Relaxed structures: GaN

In GaN, one Ga atom in 27 was replaced by Li, Sb or Pt. All runs used one cell of 54 atoms, in which the atoms and the lattice relaxed.

Li substituting for Ga in GaN (Fm-3m), 1 in 27, relaxed in r2SCAN:
{"group": "Fm-3m", "cell": {"a": 12.65}, "sites": [["Ga", "24e", 0, 0, 0.3323], ["Ga", "32f", 0.1665, 0.1665, 0.3335], ["Ga", "48h", 0, 0.1643, 0.1643], ["Li", "4a", 0, 0, 0], ["N", "4b", 0, 0, 0.5], ["N", "24e", 0, 0, 0.1738], ["N", "32f", 0.167, 0.167, 0.167], ["N", "48i", 0, 0.1674, 0.3326]]}

Li substituting for Ga in GaN (Fm-3m), 1 in 27, relaxed in PBEsol:
{"group": "Fm-3m", "cell": {"a": 12.656}, "sites": [["Ga", "24e", 0, 0, 0.3323], ["Ga", "32f", 0.1665, 0.1665, 0.3335], ["Ga", "48h", 0, 0.1643, 0.1643], ["Li", "4a", 0, 0, 0], ["N", "4b", 0, 0, 0.5], ["N", "24e", 0, 0, 0.1738], ["N", "32f", 0.167, 0.167, 0.167], ["N", "48i", 0, 0.1675, 0.3325]]}

Sb substituting for Ga in GaN (Fm-3m), 1 in 27, relaxed in r2SCAN:
{"group": "Fm-3m", "cell": {"a": 12.761}, "sites": [["Ga", "24e", 0, 0, 0.3344], ["Ga", "32f", 0.1669, 0.1669, 0.3331], ["Ga", "48h", 0, 0.1694, 0.1694], ["N", "4b", 0, 0, 0.5], ["N", "24e", 0, 0, 0.1718], ["N", "32f", 0.1666, 0.1666, 0.1666], ["N", "48i", 0, 0.167, 0.333], ["Sb", "4a", 0, 0, 0]]}

Sb substituting for Ga in GaN (Fm-3m), 1 in 27, relaxed in PBEsol:
{"group": "Fm-3m", "cell": {"a": 12.766}, "sites": [["Ga", "24e", 0, 0, 0.3345], ["Ga", "32f", 0.1669, 0.1669, 0.3331], ["Ga", "48h", 0, 0.1693, 0.1693], ["N", "4b", 0, 0, 0.5], ["N", "24e", 0, 0, 0.171], ["N", "32f", 0.1665, 0.1665, 0.1665], ["N", "48i", 0, 0.1669, 0.3331], ["Sb", "4a", 0, 0, 0]]}

Pt substituting for Ga in GaN (Fm-3m), 1 in 27, relaxed in r2SCAN:
{"group": "Fm-3m", "cell": {"a": 12.707}, "sites": [["Ga", "24e", 0, 0, 0.3352], ["Ga", "32f", 0.167, 0.167, 0.333], ["Ga", "48h", 0, 0.1676, 0.1676], ["N", "4b", 0, 0, 0.5], ["N", "24e", 0, 0, 0.166], ["N", "32f", 0.1665, 0.1665, 0.1665], ["N", "48i", 0, 0.1661, 0.3339], ["Pt", "4a", 0, 0, 0]]}

Pt substituting for Ga in GaN (Fm-3m), 1 in 27, relaxed in PBEsol:
{"group": "Fm-3m", "cell": {"a": 12.712}, "sites": [["Ga", "24e", 0, 0, 0.3353], ["Ga", "32f", 0.167, 0.167, 0.333], ["Ga", "48h", 0, 0.1676, 0.1676], ["N", "4b", 0, 0, 0.5], ["N", "24e", 0, 0, 0.1649], ["N", "32f", 0.1665, 0.1665, 0.1665], ["N", "48i", 0, 0.166, 0.334], ["Pt", "4a", 0, 0, 0]]}
